Crystal record: Zn2InP2 (I4/mmm)

This crystal was derived from Zn2InSb2 (P-3m1) by relaxing it anew from a structure of space group I4/mmm, then replacing Sb by P.

Our DFT code relaxed the cell in r2SCAN, with our DFT code's soft PAW datasets, plane waves to 500 eV, Gaussian smearing of 0.1 eV. A copy was also relaxed with the hybrid HSE06 (our DFT code), PBEsol (our DFT code) and the hybrid HSEsol+SOC (our DFT code).

Computing times, on virtual CPUs of a shared AMD EPYC server
Method | k-points | One run
r2SCAN (our DFT code) | 9×9×9 | 36 s on 1 CPU
r2SCAN (VASP) | 9×9×9 | not given
PBEsol (our DFT code) | 9×9×9 | 19 s on 1 CPU
r2SCAN+SOC (our DFT code) | 9×9×9 | 46 s on 1 CPU
r2SCAN-L (VASP) | 9×9×9 | not given
HSE06 (our DFT code) | 7×7×7 | 53 s on 4 CPUs
HSEsol+SOC (our DFT code) | 7×7×7 | 1.9 min on 8 CPUs
One run is the wall time to compute the 5-atom cell from scratch, at fixed geometry with those k-points, plus any analysis of its bands, orbitals and charges, which differs between methods.

A machine-learned potential finds that this structure, once disturbed, distorts and gains at least 74 meV per atom. The formation energy's elemental references include orthorhombic P. HSE06 tends to make a metal's bands too wide and its moments too large, so a GGA is often nearer to measurement. HSEsol+SOC tends to make a metal's bands too wide and its moments too large, so a GGA is often nearer to measurement. HSEsol is HSE06's screened hybrid on PBEsol in place of PBE. The density of states is a broadened average over interpolated bands, and can be 20% or more from the value at the Fermi level itself.

The crystal is tetragonal (I4/mmm). Its primitive cell in POSCAR format:
Zn2InP2
1.0
-2.6928 0 -2.6928
-2.6928 0 2.6928
2.6928 6.8001 0
Zn In P
2 1 2
Direct
0.75 0.25 0.5
0.25 0.75 0.5
0 0 0
0.638 0.638 0.276
0.362 0.362 0.724

Property | r2SCAN | HSE06 | PBEsol | HSEsol+SOC
Formation energy (eV/atom) | −0.024 | 0.016 | 0.015 | n/a
Volume per atom (Å³) | 19.72 | 19.90 | 18.80 | 18.99
Density of states at E_F (states/eV per atom) | 0.37 | 0.35 | 0.38 | 0.33
Highest phonon at Γ (cm⁻¹) | n/a | 281 | 272 | n/a

It has no band gap in r2SCAN, and the states at the Fermi level are mainly P p. It has none in HSE06 or HSEsol+SOC either.

At 0 K, PBEsol finds it unstable, with imaginary vibration at the zone centre (down to 28i cm⁻¹).